Relaxed structures: GeSi2

One point defect at a time was put into GeSi2: Si vacancy (site 5 of 8); Si-on-Ge antisite (site 2 of 4). The perfect cell has 48 atoms. Its lattice was held, and the atoms relaxed.

A neutral Si vacancy (site 5 of 8) in GeSi2 (P3m1), 48-atom cell, relaxed in LDA (GPAW):
{"group": "P3m1", "cell": {"a": 7.747, "c": 18.96}, "sites": [["Ge", "1a", 0, 0, 0.1269], ["Ge", "1a", 0, 0, 0.6563], ["Ge", "1b", "1/3", "2/3", 0.4273], ["Ge", "1b", "1/3", "2/3", 0.9176], ["Ge", "3d", 0.328, 0.164, 0.9128], ["Ge", "3d", 0.3329, 0.1664, 0.4212], ["Ge", "3d", 0.5002, 0.0003, 0.1265], ["Ge", "3d", 0.5014, 0.0027, 0.7511], ["Si", "1a", 0, 0, 0.2539], ["Si", "1b", "1/3", "2/3", 0.2971], ["Si", "1b", "1/3", "2/3", 0.7913], ["Si", "1c", "2/3", "1/3", 0.081], ["Si", "1c", "2/3", "1/3", 0.4636], ["Si", "1c", "2/3", "1/3", 0.587], ["Si", "1c", "2/3", "1/3", 0.9548], ["Si", "3d", 0.0009, 0.5005, 0.2545], ["Si", "3d", 0.002, 0.501, 0.6253], ["Si", "3d", 0.1619, 0.3239, 0.5925], ["Si", "3d", 0.1635, 0.327, 0.4674], ["Si", "3d", 0.1661, 0.3322, 0.9597], ["Si", "3d", 0.1664, 0.3327, 0.0835], ["Si", "3d", 0.306, 0.153, 0.7847], ["Si", "3d", 0.3329, 0.1665, 0.2941]]}

A neutral Si-on-Ge antisite (site 2 of 4) in GeSi2 (P3m1), 48-atom cell, relaxed in LDA (GPAW):
{"group": "P3m1", "cell": {"a": 7.747, "c": 18.96}, "sites": [["Ge", "1a", 0, 0, 0.9171], ["Ge", "1c", "2/3", "1/3", 0.1253], ["Ge", "1c", "2/3", "1/3", 0.7483], ["Ge", "3d", 0.1664, 0.3329, 0.1256], ["Ge", "3d", 0.1667, 0.3334, 0.7489], ["Ge", "3d", 0.5, 0, 0.4171], ["Ge", "3d", 0.5, 0, 0.9172], ["Si", "1a", 0, 0, 0.2929], ["Si", "1a", 0, 0, 0.4171], ["Si", "1a", 0, 0, 0.7914], ["Si", "1b", "1/3", "2/3", 0.0831], ["Si", "1b", "1/3", "2/3", 0.4597], ["Si", "1b", "1/3", "2/3", 0.5829], ["Si", "1b", "1/3", "2/3", 0.96], ["Si", "1c", "2/3", "1/3", 0.2515], ["Si", "1c", "2/3", "1/3", 0.6218], ["Si", "3d", 0.0001, 0.5001, 0.291], ["Si", "3d", 0.1663, 0.3326, 0.2518], ["Si", "3d", 0.1667, 0.3333, 0.6227], ["Si", "3d", 0.3292, 0.1646, 0.4591], ["Si", "3d", 0.3326, 0.1663, 0.5825], ["Si", "3d", 0.3333, 0.1666, 0.9598], ["Si", "3d", 0.3333, 0.1667, 0.0827], ["Si", "3d", 0.5001, 0.0002, 0.7913]]}
